Crystal record: ScPd6Si2 (P-62m)

This crystal was modelled from ScPd6Sn2 (P-62m) by replacing Sn by Si.

Structure relaxed by r2SCAN in our DFT code. Relaxed separately: the hybrid HSE06 (our DFT code), PBEsol (our DFT code) and the machine-learned potential PET-MAD-S 1.6.

Computing times, on virtual CPUs of a shared AMD EPYC server
Method | k-points | One run
r2SCAN (our DFT code) | 5×5×10 | 82 s on 1 CPU
PBEsol (our DFT code) | 5×5×10 | 36 s on 1 CPU
r2SCAN+rVV10 (our DFT code) | 5×5×10 | 40 s on 1 CPU
r2SCAN-L (VASP) | 5×5×10 | not given
HSE06 (our DFT code) | 5×5×10 | 2.8 min on 6 CPUs
PET-MAD-S 1.6 | n/a | 1 s on 1 CPU
One run is the wall time to compute the 9-atom cell from scratch, at fixed geometry with those k-points, plus any analysis of its bands, orbitals and charges, which differs between methods.

HSE06 tends to make a metal's bands too wide and its moments too large, so a GGA is often nearer to measurement. The density of states is a broadened average over interpolated bands, and can be 20% or more from the value at the Fermi level itself.

Property | r2SCAN | HSE06 | PBEsol | PET-MAD-S 1.6
Formation energy (eV/atom) | −0.624 | −0.797 | −0.667 | −0.621
Volume per atom (Å³) | 14.87 | 14.86 | 14.56 | 14.94
Bulk modulus (GPa) | 160 | n/a | 172 | 152
Density of states at E_F (states/eV per atom) | 0.21 | 0.17 | 0.27 | n/a
Shear modulus (GPa) | 36 | n/a | 44 | 36
Debye temperature from elasticity (K) | 273 | n/a | 300 | 270
Highest phonon at Γ (cm⁻¹) | n/a | n/a | 301 | 294

It has no band gap in r2SCAN. It has none in HSE06 either.

At 0 K, PBEsol finds no imaginary vibration at the zone centre.

The crystal is hexagonal (P-62m). Its primitive cell in fractional coordinates:
a, b, c = 7.109, 7.109, 3.059 Å; α, β, γ = 90°, 90°, 120°
Sc 0 0 0
Pd 0.3691 0 0
Pd 0.6309 0.6309 0
Pd 0 0.3691 0
Pd 0.6903 0 0.5
Pd 0.3097 0.3097 0.5
Pd 0 0.6903 0.5
Si 0.3333 0.6667 0.5
Si 0.6667 0.3333 0.5